Relaxed structures: Mo2SeTe3

Sheets with different numbers of (001) layers were taken from layered Mo2SeTe3, stacked as in the bulk. Indices refer to the conventional cell of the ordered crystal (P21/m). On the hexagonal axes of the simpler crystal in which Se and Te aren't told apart, (001) is of the type {0001}. Each sheet stands free in vacuum, and its atoms and in-plane lattice relaxed.

Mo2SeTe3 (P21/m), relaxed in rev-vdW-DF2 (Quantum ESPRESSO):
{"group": "P2_1/m", "cell": {"a": 6.024, "b": 3.481, "c": 14.011, "beta": 90.89}, "sites": [["Mo", "2e", 0.0804, 0.75, 0.744], ["Mo", "2e", 0.4324, 0.75, 0.2554], ["Se", "2e", 0.4044, 0.75, 0.6299], ["Te", "2e", 0.0884, 0.75, 0.1264], ["Te", "2e", 0.0993, 0.75, 0.386], ["Te", "2e", 0.4126, 0.75, 0.8781]]}

A sheet of Mo2SeTe3 (P21/m), 1 layer, relaxed in rev-vdW-DF2 (Quantum ESPRESSO):
6
Lattice="6.0153 0 0 0 3.4774 0 0 0 16.7012" pbc="T T F"
Te 3.505 0.869 6.504
Te 0.507 2.608 6.564
Mo 5.481 0.869 8.377
Mo 2.542 2.608 8.376
Se 3.507 0.869 9.972
Te 0.508 2.608 10.208

A sheet of Mo2SeTe3 (P21/m), 2 layers, relaxed in rev-vdW-DF2 (Quantum ESPRESSO):
12
Lattice="6.0206 0 0 0 3.4789 0 0 0 23.5537" pbc="T T F"
Te 3.516 0.87 6.472
Te 0.512 2.609 6.538
Mo 2.555 2.609 8.342
Mo 5.487 0.87 8.35
Se 3.512 0.87 9.949
Te 0.52 2.609 10.173
Te 5.304 0.87 13.38
Se 2.312 2.609 13.605
Mo 3.27 0.87 15.211
Mo 0.337 2.609 15.204
Te 5.312 0.87 17.016
Te 2.309 2.609 17.082
